Relaxed structures from a DFT study of Ru on Li's site in LiTaO3 (R3c)

They can include metastable forms and reference structures, such as a clean host or a free molecule. Learned potentials proposed many of the starting structures, and made any amorphous part.

A periodic cell (Li37O114RuTa38, charge +1), relaxed in r2SCAN:
190
Lattice="7.706 10.3812 4.6005 12.8434 -1.483 -4.6005 -5.1374 11.8642 -4.6005" pbc="T T T"
Ru 7.709 10.383 -8.796
O 8.46 8.933 -7.478
O 6.076 10.455 -7.479
O 8.582 11.761 -7.475
Li 5.091 8.851 -6.84
Li 10.336 8.881 -6.838
Li 7.687 13.411 -6.837
Ta 10.273 5.936 -6.169
Ta 2.573 10.378 -6.169
Ta 10.271 14.824 -6.17
Ta 7.706 10.381 -6.088
O 12.199 3.008 -5.217
O 9.269 4.613 -5.213
O 6.79 5.722 -5.213
O 11.918 5.726 -5.213
O 4.503 7.467 -5.219
O 9.635 7.474 -5.215
O 6.732 9.038 -5.172
O 1.569 9.061 -5.211
O 11.833 9.064 -5.217
O -0.927 10.178 -5.216
O 4.224 10.166 -5.215
O 9.357 10.21 -5.172
O 1.93 11.913 -5.215
O 7.029 11.897 -5.172
O 12.201 11.919 -5.214
O 4.129 13.505 -5.212
O 9.26 13.505 -5.213
O 6.784 14.614 -5.218
O 11.921 14.619 -5.215
O 9.635 16.358 -5.214
O 11.848 17.96 -5.214
Li 10.275 2.967 -4.563
Li 2.572 7.418 -4.559
Li 12.839 7.415 -4.559
Li 0.001 11.862 -4.563
Li 7.709 16.307 -4.56
Li 12.842 16.311 -4.563
Li 7.718 7.397 -4.538
Li 5.116 11.862 -4.537
Li 10.284 11.882 -4.538
Ta 10.262 -0.001 -3.896
Ta 7.708 4.446 -3.869
Ta 12.841 4.451 -3.871
Ta 0.002 8.897 -3.871
Ta 5.132 8.892 -3.855
Ta 10.28 8.896 -3.855
Ta 2.563 13.344 -3.869
Ta -2.569 13.354 -3.896
Ta 7.702 13.353 -3.854
Ta 12.843 13.352 -3.87
Ta 10.272 17.793 -3.871
Ta 15.417 17.787 -3.895
O 8.637 -0.206 -2.92
O 5.777 1.53 -2.906
O 10.927 1.502 -2.914
O 3.573 3.132 -2.914
O 8.714 3.116 -2.918
O 13.849 3.132 -2.914
O 6.058 4.239 -2.909
O 11.194 4.228 -2.917
O 3.216 5.986 -2.914
O 8.35 5.976 -2.913
O 13.483 5.98 -2.915
O 1.004 7.579 -2.912
O 6.134 7.569 -2.9
O 11.278 7.572 -2.908
O -1.646 8.686 -2.916
O 3.485 8.693 -2.91
O 8.63 8.687 -2.907
O 13.758 8.692 -2.914
O 0.631 10.438 -2.917
O 5.775 10.429 -2.908
O 10.927 10.428 -2.902
O 16.05 10.429 -2.916
O -1.598 12.032 -2.912
O 3.567 12.027 -2.91
O 8.71 12.031 -2.905
O 13.848 12.027 -2.908
O 0.908 13.141 -2.92
O 6.054 13.15 -2.901
O 11.199 13.143 -2.912
O 16.335 13.139 -2.906
O -1.932 14.87 -2.922
O 3.208 14.879 -2.91
O 8.352 14.882 -2.91
O 13.494 14.889 -2.921
O 1.003 16.478 -2.904
O 6.142 16.468 -2.912
O 11.29 16.48 -2.915
O 16.409 16.482 -2.919
O 3.493 17.585 -2.915
O 8.629 17.586 -2.914
O 13.786 17.613 -2.914
O 10.912 19.329 -2.917
Li 7.703 1.479 -2.256
Li -0.004 5.945 -2.26
Li 5.137 5.928 -2.25
Li 10.275 5.924 -2.262
Li 15.401 5.921 -2.26
Li 2.561 10.383 -2.262
Li 7.705 10.38 -2.254
Li 12.844 10.381 -2.25
Li -0.004 14.831 -2.258
Li 5.134 14.83 -2.25
Li 10.279 14.834 -2.262
Li 15.414 14.83 -2.256
Li 7.719 19.274 -2.26
Ta 0.023 2.998 -1.608
Ta 5.139 2.969 -1.572
Ta 10.271 2.954 -1.574
Ta 2.567 7.413 -1.566
Ta 7.705 7.411 -1.565
Ta 12.845 7.413 -1.566
Ta 17.942 7.418 -1.608
Ta -0.008 11.872 -1.574
Ta 5.136 11.866 -1.565
Ta 10.278 11.863 -1.565
Ta 15.406 11.863 -1.574
Ta 2.571 16.308 -1.573
Ta 7.706 16.314 -1.566
Ta 12.854 16.315 -1.574
Ta 5.154 20.724 -1.609
O 1.873 0.021 -0.622
O 4.119 1.638 -0.612
O 1.658 2.76 -0.637
O 6.779 2.759 -0.609
O 4.493 4.496 -0.609
O 9.631 4.486 -0.615
O 1.561 6.09 -0.616
O 6.702 6.09 -0.605
O 11.843 6.085 -0.615
O 4.213 7.21 -0.604
O 9.355 7.199 -0.612
O 14.496 7.205 -0.617
O 1.919 8.949 -0.616
O 7.066 8.946 -0.616
O 12.201 8.943 -0.605
O 17.332 8.957 -0.637
O 4.126 10.545 -0.61
O 9.272 10.545 -0.614
O 14.412 10.541 -0.607
O 19.597 10.51 -0.619
O 17.072 11.647 -0.614
O 1.638 11.663 -0.614
O 6.783 11.655 -0.615
O 11.926 11.658 -0.606
O 4.492 13.398 -0.607
O 9.639 13.402 -0.612
O 14.771 13.391 -0.61
O 1.569 14.995 -0.608
O 6.706 14.994 -0.603
O 11.85 14.996 -0.613
O 4.215 16.108 -0.608
O 9.359 16.111 -0.616
O 1.928 17.861 -0.614
O 7.063 17.851 -0.618
O 4.129 19.43 -0.636
O 1.651 20.618 -0.618
Li 7.702 4.446 0.045
Li 2.568 4.452 0.046
Li 5.14 8.903 0.026
Li 10.27 8.896 0.025
Li 15.409 8.893 0.045
Li 7.71 13.342 0.025
Li 12.847 13.344 0.046
Li 2.569 13.35 0.045
Li 5.142 17.794 0.046
Ta 5.135 5.929 0.732
Ta 10.273 5.91 0.716
Ta 2.551 10.391 0.717
Ta 7.705 10.381 0.73
Ta 12.845 10.38 0.732
Ta 5.135 14.832 0.732
Ta 10.291 14.839 0.717
O 3.49 5.721 1.69
O 5.785 7.465 1.696
O 10.927 7.454 1.68
O 8.712 9.049 1.671
O 3.559 9.056 1.683
O 13.85 9.061 1.692
O 6.049 10.176 1.67
O 11.192 10.177 1.696
O 8.355 11.92 1.669
O 6.139 13.504 1.697
O 8.63 14.635 1.681
O 5.777 16.364 1.69
Li 7.721 7.411 2.311
Li 5.127 11.851 2.311
Li 10.269 11.878 2.31

A periodic cell (Li37O114RuTa38, charge +3, atomic moments summing to 1.9 μB), relaxed in r2SCAN:
190
Lattice="7.706 10.3812 4.6005 12.8434 -1.483 -4.6005 -5.1374 11.8642 -4.6005" pbc="T T T"
Ru 7.718 10.42 -8.943
O 8.334 9.03 -7.667
O 6.165 10.522 -7.616
O 8.6 11.646 -7.61
Li 5.118 8.885 -6.896
Li 10.293 8.897 -6.887
Li 7.698 13.38 -6.882
Ta 10.295 5.942 -6.178
Ta 2.556 10.35 -6.173
Ta 10.256 14.845 -6.178
Ta 7.691 10.396 -6.07
O 9.62 7.486 -5.261
O 4.233 10.171 -5.259
O 9.254 13.491 -5.259
O 12.2 2.987 -5.229
O 9.27 4.619 -5.236
O 6.79 5.721 -5.24
O 11.923 5.723 -5.225
O 4.5 7.471 -5.246
O 1.563 9.049 -5.221
O 6.721 9.036 -5.238
O 11.827 9.062 -5.243
O -0.934 10.181 -5.232
O 9.354 10.203 -5.241
O 1.929 11.905 -5.231
O 7.019 11.911 -5.223
O 12.203 11.918 -5.237
O 4.126 13.504 -5.239
O 6.788 14.614 -5.245
O 11.914 14.616 -5.234
O 9.632 16.363 -5.223
O 11.858 17.969 -5.227
Li 10.284 2.996 -4.595
Li 2.566 7.408 -4.573
Li 7.713 7.395 -4.558
Li 12.848 7.417 -4.576
Li 0.026 11.835 -4.593
Li 10.287 11.881 -4.561
Li 7.702 16.319 -4.576
Li 12.798 16.298 -4.595
Li 5.107 11.868 -4.55
Ta 15.385 17.661 -3.971
Ta 10.15 0.07 -3.931
Ta 7.729 4.45 -3.9
Ta 12.847 4.444 -3.878
Ta -0.01 8.898 -3.875
Ta 5.109 8.892 -3.875
Ta 10.29 8.879 -3.876
Ta 2.556 13.322 -3.901
Ta -2.44 13.397 -3.949
Ta 7.713 13.377 -3.869
Ta 12.832 13.364 -3.898
Ta 10.276 17.803 -3.88
O 8.613 -0.182 -2.921
O 5.778 1.532 -2.938
O 10.931 1.51 -2.949
O 3.57 3.129 -2.939
O 8.713 3.115 -2.945
O 13.859 3.115 -2.941
O 6.057 4.246 -2.936
O 11.193 4.225 -2.942
O 3.213 5.988 -2.94
O 8.351 5.977 -2.938
O 13.487 5.969 -2.928
O 0.994 7.582 -2.925
O 6.138 7.582 -2.94
O 11.278 7.563 -2.933
O -1.665 8.691 -2.938
O 3.475 8.695 -2.932
O 8.627 8.689 -2.945
O 13.757 8.683 -2.937
O 0.634 10.438 -2.94
O 5.775 10.43 -2.946
O 10.913 10.427 -2.942
O 16.05 10.428 -2.942
O -1.586 12.02 -2.948
O 3.57 12.025 -2.936
O 8.711 12.031 -2.943
O 13.846 12.023 -2.93
O 0.91 13.143 -2.943
O 6.064 13.143 -2.932
O 11.199 13.144 -2.935
O 16.337 13.137 -2.932
O -1.908 14.87 -2.929
O 3.219 14.875 -2.934
O 8.361 14.89 -2.93
O 13.496 14.889 -2.948
O 1.006 16.474 -2.937
O 6.148 16.469 -2.934
O 11.292 16.48 -2.941
O 16.4 16.485 -2.927
O 3.494 17.587 -2.937
O 8.636 17.594 -2.925
O 13.775 17.612 -2.945
O 10.921 19.348 -2.943
Li 7.682 1.499 -2.252
Li 10.275 5.923 -2.285
Li 15.401 5.924 -2.283
Li -0.006 5.964 -2.284
Li 5.14 5.952 -2.276
Li 2.561 10.382 -2.28
Li 7.705 10.382 -2.277
Li 12.826 10.371 -2.279
Li 0.017 14.839 -2.255
Li 5.155 14.818 -2.274
Li 10.28 14.837 -2.291
Li 15.413 14.813 -2.26
Li 7.721 19.268 -2.285
Ta 0.066 3.047 -1.676
Ta 5.168 20.691 -1.654
Ta 10.276 2.948 -1.597
Ta 5.165 3.007 -1.63
Ta 2.561 7.407 -1.58
Ta 7.706 7.417 -1.594
Ta 12.851 7.412 -1.582
Ta 17.932 7.42 -1.641
Ta -0.009 11.869 -1.592
Ta 5.14 11.861 -1.591
Ta 10.275 11.862 -1.594
Ta 15.369 11.864 -1.627
Ta 2.594 16.26 -1.635
Ta 7.703 16.324 -1.578
Ta 12.863 16.328 -1.602
O 4.135 1.613 -0.665
O 17.1 11.66 -0.668
O 1.893 17.86 -0.667
O 1.82 0.017 -0.642
O 1.657 2.749 -0.644
O 6.778 2.753 -0.64
O 4.487 4.488 -0.628
O 9.627 4.485 -0.636
O 1.55 6.084 -0.641
O 6.69 6.099 -0.637
O 11.839 6.088 -0.635
O 4.207 7.207 -0.624
O 9.351 7.198 -0.635
O 14.5 7.197 -0.639
O 1.923 8.945 -0.631
O 7.065 8.948 -0.642
O 12.204 8.939 -0.625
O 17.349 8.962 -0.646
O 19.67 10.418 -0.609
O 4.128 10.545 -0.633
O 9.27 10.544 -0.642
O 14.424 10.539 -0.624
O 11.924 11.643 -0.637
O 1.641 11.662 -0.635
O 6.787 11.653 -0.644
O 4.507 13.4 -0.632
O 9.64 13.4 -0.635
O 14.782 13.388 -0.637
O 1.566 15 -0.638
O 6.711 14.997 -0.616
O 11.856 14.991 -0.636
O 4.21 16.112 -0.623
O 9.357 16.108 -0.633
O 7.062 17.858 -0.636
O 4.131 19.431 -0.642
O 1.693 20.658 -0.647
Li 2.564 4.477 0.023
Li 7.69 4.452 -0.001
Li 5.143 8.904 -0.014
Li 10.265 8.897 -0.02
Li 15.389 8.871 0.012
Li 7.713 13.333 -0.032
Li 12.855 13.327 -0.001
Li 2.579 13.353 0.004
Li 5.164 17.785 0.022
Ta 5.135 5.928 0.712
Ta 10.268 5.894 0.681
Ta 2.546 10.395 0.689
Ta 7.706 10.379 0.701
Ta 12.846 10.379 0.712
Ta 5.138 14.828 0.716
Ta 10.328 14.845 0.668
O 8.715 9.054 1.648
O 8.354 11.92 1.647
O 3.486 5.713 1.672
O 10.924 7.45 1.662
O 5.783 7.462 1.681
O 3.566 9.065 1.675
O 13.856 9.059 1.674
O 6.055 10.178 1.651
O 11.197 10.177 1.685
O 6.137 13.496 1.697
O 8.638 14.641 1.669
O 5.77 16.371 1.671
Li 7.718 7.416 2.225
Li 5.112 11.845 2.227
Li 10.275 11.871 2.227

A periodic cell (Li37O114RuTa38, charge -1), relaxed in r2SCAN:
190
Lattice="7.706 10.3812 4.6005 12.8434 -1.483 -4.6005 -5.1374 11.8642 -4.6005" pbc="T T T"
Ru 7.664 10.451 -8.8
O 8.448 8.954 -7.509
O 8.591 11.805 -7.467
Li 5.022 8.817 -6.758
Li 10.305 8.91 -6.836
O 5.638 10.717 -6.776
Li 7.702 13.432 -6.793
Ta 10.277 5.943 -6.196
Ta 2.545 10.416 -6.209
Ta 7.553 10.395 -6.248
Ta 10.29 14.813 -6.189
O 1.497 9.038 -5.264
O 11.815 9.078 -5.254
O 12.191 3.011 -5.236
O 9.271 4.603 -5.244
O 6.787 5.718 -5.245
O 11.919 5.724 -5.24
O 4.488 7.443 -5.225
O 9.621 7.448 -5.221
O 6.679 9.004 -5.188
O -0.929 10.156 -5.236
O 9.292 10.16 -5.206
O 1.884 11.936 -5.232
O 12.195 11.924 -5.236
O 7.132 11.956 -5.16
O 4.137 13.486 -5.247
O 9.286 13.538 -5.199
O 6.783 14.634 -5.228
O 11.938 14.622 -5.242
O 9.64 16.364 -5.242
O 11.849 17.955 -5.225
O 4.02 10.096 -5.054
Li 5.15 11.759 -4.977
Li 10.275 2.897 -4.562
Li 2.557 7.445 -4.583
Li 7.7 7.406 -4.567
Li 12.804 7.433 -4.571
Li -0.024 11.867 -4.582
Li 10.228 11.853 -4.602
Li 7.723 16.308 -4.58
Li 12.832 16.301 -4.578
Ta 7.717 4.448 -3.9
Ta 12.846 4.449 -3.889
Ta 0.01 8.892 -3.911
Ta 5.148 8.881 -3.857
Ta 10.216 8.959 -3.926
Ta -2.611 13.339 -3.934
Ta 2.572 13.342 -3.904
Ta 7.69 13.344 -3.863
Ta 12.85 13.329 -3.875
Ta 10.25 17.805 -3.899
Ta 15.41 17.807 -3.913
Ta 10.425 -0.144 -3.79
O 11.283 7.607 -2.952
O -1.945 14.886 -2.951
O 8.556 -0.254 -2.947
O 5.781 1.526 -2.923
O 10.943 1.522 -2.934
O 3.577 3.126 -2.928
O 8.714 3.119 -2.943
O 13.839 3.139 -2.92
O 6.065 4.245 -2.943
O 11.191 4.241 -2.933
O 3.218 5.964 -2.907
O 8.351 5.979 -2.932
O 13.484 5.984 -2.944
O 6.12 7.537 -2.887
O 1.006 7.575 -2.924
O -1.654 8.684 -2.935
O 3.494 8.654 -2.879
O 8.613 8.689 -2.91
O 13.77 8.704 -2.934
O 0.63 10.434 -2.935
O 5.786 10.418 -2.919
O 16.066 10.428 -2.927
O 10.914 10.451 -2.934
O -1.6 12.047 -2.936
O 3.552 12.036 -2.912
O 8.706 12.049 -2.894
O 13.857 12.027 -2.932
O 0.919 13.149 -2.934
O 16.342 13.133 -2.911
O 6.063 13.184 -2.876
O 11.2 13.158 -2.92
O 3.21 14.882 -2.93
O 8.367 14.9 -2.923
O 13.494 14.89 -2.946
O 0.999 16.474 -2.912
O 6.137 16.461 -2.928
O 11.287 16.484 -2.94
O 16.404 16.487 -2.948
O 3.496 17.586 -2.932
O 8.615 17.584 -2.932
O 13.778 17.633 -2.922
O 10.894 19.308 -2.905
Li 7.732 1.454 -2.362
Li 5.138 5.914 -2.254
Li 15.383 5.921 -2.263
Li -0.008 5.96 -2.275
Li 10.28 5.955 -2.307
Li 2.572 10.368 -2.316
Li 7.707 10.393 -2.283
Li 12.85 10.395 -2.277
Li -0.021 14.83 -2.288
Li 5.122 14.838 -2.258
Li 10.271 14.84 -2.293
Li 15.413 14.827 -2.28
Li 7.725 19.258 -2.255
Ta 0.03 3.008 -1.627
Ta 5.16 2.972 -1.581
Ta 10.281 2.951 -1.607
Ta 2.565 7.417 -1.572
Ta 7.706 7.409 -1.578
Ta 12.815 7.428 -1.617
Ta 17.938 7.419 -1.609
Ta -0.009 11.876 -1.605
Ta 5.128 11.873 -1.611
Ta 10.281 11.868 -1.583
Ta 2.568 16.309 -1.591
Ta 7.71 16.3 -1.582
Ta 12.844 16.311 -1.6
Ta 5.165 20.729 -1.648
Ta 15.472 11.845 -1.545
O 2.093 0.087 -0.755
O 1.668 2.788 -0.66
O 11.835 6.085 -0.65
O 12.196 8.96 -0.657
O 4.17 1.691 -0.587
O 6.805 2.79 -0.623
O 4.511 4.518 -0.637
O 9.627 4.478 -0.631
O 1.558 6.071 -0.628
O 6.718 6.086 -0.602
O 4.213 7.217 -0.597
O 9.357 7.203 -0.628
O 14.482 7.205 -0.638
O 1.91 8.939 -0.613
O 7.056 8.941 -0.62
O 17.359 8.926 -0.569
O 4.123 10.545 -0.637
O 14.411 10.53 -0.634
O 19.589 10.541 -0.616
O 9.27 10.552 -0.627
O 6.772 11.648 -0.633
O 17.075 11.601 -0.595
O 1.632 11.666 -0.628
O 11.934 11.677 -0.635
O 4.482 13.389 -0.618
O 9.633 13.401 -0.621
O 14.778 13.38 -0.62
O 1.578 14.995 -0.621
O 6.707 14.975 -0.62
O 11.846 14.988 -0.632
O 4.215 16.102 -0.627
O 9.358 16.117 -0.621
O 7.035 17.817 -0.619
O 1.929 17.862 -0.625
O 4.118 19.457 -0.649
O 1.646 20.632 -0.619
Li 2.587 4.449 0.047
Li 7.715 4.449 0.04
Li 5.134 8.913 0.004
Li 10.28 8.907 -0.011
Li 7.709 13.331 -0.004
Li 12.864 13.339 0.031
Li 5.126 17.803 0.035
Li 15.441 8.932 0.07
Li 2.563 13.357 0.057
Ta 5.138 5.937 0.72
Ta 10.282 5.904 0.692
Ta 2.558 10.404 0.693
Ta 7.693 10.383 0.713
Ta 12.855 10.378 0.696
Ta 5.137 14.823 0.713
Ta 10.301 14.834 0.708
O 10.947 7.442 1.645
O 11.186 10.157 1.601
O 3.493 5.736 1.671
O 5.797 7.466 1.697
O 8.699 9.05 1.655
O 13.793 9.034 1.673
O 3.566 9.072 1.68
O 6.046 10.192 1.678
O 8.349 11.918 1.66
O 6.138 13.501 1.686
O 8.625 14.64 1.663
O 5.775 16.354 1.668
Li 7.724 7.414 2.3
Li 10.289 11.832 2.291
Li 5.137 11.877 2.395

A periodic cell (Li37O114RuTa38, atomic moments summing to 1 μB), relaxed in r2SCAN:
190
Lattice="7.706 10.3812 4.6005 12.8434 -1.483 -4.6005 -5.1374 11.8642 -4.6005" pbc="T T T"
Ru 7.683 10.416 -8.782
O 8.468 8.935 -7.459
O 8.564 11.798 -7.427
O 5.916 10.48 -7.264
Li 5.046 8.816 -6.794
Li 10.328 8.886 -6.826
Li 7.677 13.429 -6.818
Ta 10.267 5.936 -6.179
Ta 2.569 10.393 -6.18
Ta 10.276 14.806 -6.182
Ta 7.664 10.38 -6.105
O 12.195 3.012 -5.224
O 9.27 4.609 -5.219
O 6.791 5.723 -5.218
O 11.916 5.726 -5.221
O 4.502 7.465 -5.221
O 9.632 7.468 -5.213
O 1.564 9.058 -5.218
O 11.827 9.066 -5.223
O -0.908 10.157 -5.231
O 4.186 10.157 -5.178
O 9.337 10.198 -5.171
O 1.914 11.917 -5.214
O 12.194 11.919 -5.216
O 4.128 13.499 -5.213
O 9.258 13.512 -5.201
O 6.779 14.617 -5.215
O 11.923 14.62 -5.22
O 9.635 16.355 -5.221
O 11.846 17.957 -5.218
O 6.729 9.022 -5.146
O 7.032 11.903 -5.145
Li 10.271 2.949 -4.563
Li 2.57 7.421 -4.562
Li 12.831 7.417 -4.566
Li -0.019 11.867 -4.567
Li 5.115 11.855 -4.557
Li 7.712 16.304 -4.565
Li 12.847 16.313 -4.565
Li 7.716 7.393 -4.534
Li 10.27 11.874 -4.547
Ta 7.704 4.443 -3.872
Ta 12.835 4.451 -3.879
Ta 0.004 8.898 -3.883
Ta 5.134 8.888 -3.85
Ta 10.264 8.908 -3.867
Ta -2.634 13.327 -3.898
Ta 2.559 13.348 -3.872
Ta 7.699 13.348 -3.852
Ta 12.844 13.345 -3.87
Ta 10.264 17.787 -3.883
Ta 15.424 17.82 -3.894
Ta 10.302 -0.056 -3.848
O 8.601 -0.202 -2.927
O 5.775 1.531 -2.908
O 10.927 1.502 -2.911
O 3.573 3.129 -2.913
O 8.711 3.117 -2.919
O 13.839 3.14 -2.912
O 6.059 4.245 -2.916
O 11.19 4.229 -2.92
O 3.216 5.981 -2.913
O 8.349 5.978 -2.916
O 13.483 5.983 -2.929
O 1.005 7.576 -2.916
O 6.126 7.559 -2.886
O 11.273 7.577 -2.917
O -1.644 8.688 -2.919
O 3.482 8.685 -2.903
O 8.625 8.688 -2.901
O 13.757 8.693 -2.924
O 0.628 10.439 -2.919
O 5.771 10.425 -2.901
O 10.924 10.432 -2.906
O 16.053 10.43 -2.921
O -1.615 12.034 -2.91
O 3.561 12.029 -2.909
O 8.707 12.032 -2.897
O 13.848 12.029 -2.915
O 0.904 13.144 -2.92
O 11.195 13.146 -2.915
O 16.336 13.14 -2.907
O 6.049 13.155 -2.892
O -1.953 14.871 -2.923
O 3.205 14.879 -2.911
O 8.354 14.882 -2.907
O 13.493 14.889 -2.924
O 0.999 16.479 -2.904
O 6.14 16.461 -2.916
O 11.289 16.481 -2.919
O 16.411 16.486 -2.926
O 3.495 17.585 -2.917
O 8.622 17.581 -2.92
O 13.787 17.617 -2.912
O 10.896 19.321 -2.915
Li 7.701 1.48 -2.265
Li -0.006 5.945 -2.263
Li 10.273 5.926 -2.269
Li 15.396 5.919 -2.262
Li 2.557 10.381 -2.266
Li 7.701 10.381 -2.251
Li 12.847 10.384 -2.26
Li -0.022 14.831 -2.272
Li 10.279 14.836 -2.263
Li 15.415 14.833 -2.264
Li 7.726 19.268 -2.262
Li 5.134 5.922 -2.245
Li 5.126 14.831 -2.249
Ta 10.268 2.949 -1.58
Ta 0.019 2.993 -1.607
Ta 5.135 2.963 -1.561
Ta 2.562 7.412 -1.568
Ta 7.703 7.409 -1.564
Ta 12.838 7.411 -1.58
Ta 17.939 7.419 -1.605
Ta -0.018 11.874 -1.584
Ta 5.132 11.867 -1.568
Ta 10.281 11.864 -1.567
Ta 15.43 11.861 -1.56
Ta 2.566 16.317 -1.57
Ta 7.707 16.309 -1.569
Ta 12.857 16.312 -1.581
Ta 5.169 20.73 -1.626
O 2.048 0.066 -0.715
O 4.14 1.675 -0.581
O 1.656 2.776 -0.634
O 6.791 2.767 -0.615
O 4.497 4.509 -0.616
O 9.628 4.484 -0.62
O 1.562 6.083 -0.618
O 6.707 6.089 -0.6
O 11.842 6.078 -0.628
O 4.21 7.213 -0.603
O 9.356 7.199 -0.615
O 14.492 7.205 -0.625
O 1.916 8.948 -0.618
O 7.063 8.945 -0.612
O 12.205 8.945 -0.63
O 17.332 8.948 -0.616
O 4.123 10.543 -0.613
O 9.27 10.547 -0.614
O 14.411 10.533 -0.625
O 19.568 10.536 -0.624
O 17.059 11.638 -0.601
O 1.63 11.663 -0.619
O 6.779 11.654 -0.612
O 11.932 11.667 -0.618
O 4.485 13.397 -0.607
O 9.638 13.401 -0.612
O 14.768 13.393 -0.613
O 1.567 14.996 -0.611
O 6.705 14.987 -0.608
O 11.849 14.997 -0.616
O 4.215 16.109 -0.613
O 9.359 16.111 -0.616
O 7.058 17.838 -0.616
O 1.933 17.862 -0.613
O 4.129 19.447 -0.629
O 1.64 20.612 -0.618
Li 7.706 4.447 0.048
Li 5.136 8.904 0.028
Li 10.278 8.895 0.013
Li 15.405 8.899 0.05
Li 7.709 13.341 0.027
Li 12.849 13.347 0.048
Li 2.562 13.351 0.047
Li 5.134 17.801 0.042
Li 2.574 4.445 0.051
Ta 5.132 5.932 0.73
Ta 10.278 5.909 0.712
Ta 2.549 10.396 0.713
Ta 7.704 10.377 0.733
Ta 12.856 10.381 0.716
Ta 5.134 14.832 0.728
Ta 10.291 14.835 0.72
O 11.198 10.158 1.637
O 3.488 5.725 1.687
O 10.947 7.444 1.657
O 5.784 7.469 1.693
O 8.71 9.044 1.668
O 3.557 9.06 1.683
O 13.838 9.054 1.683
O 6.048 10.182 1.678
O 8.355 11.916 1.675
O 6.139 13.505 1.689
O 8.627 14.636 1.676
O 5.777 16.362 1.684
Li 7.722 7.405 2.32
Li 10.293 11.846 2.327
Li 5.124 11.864 2.343
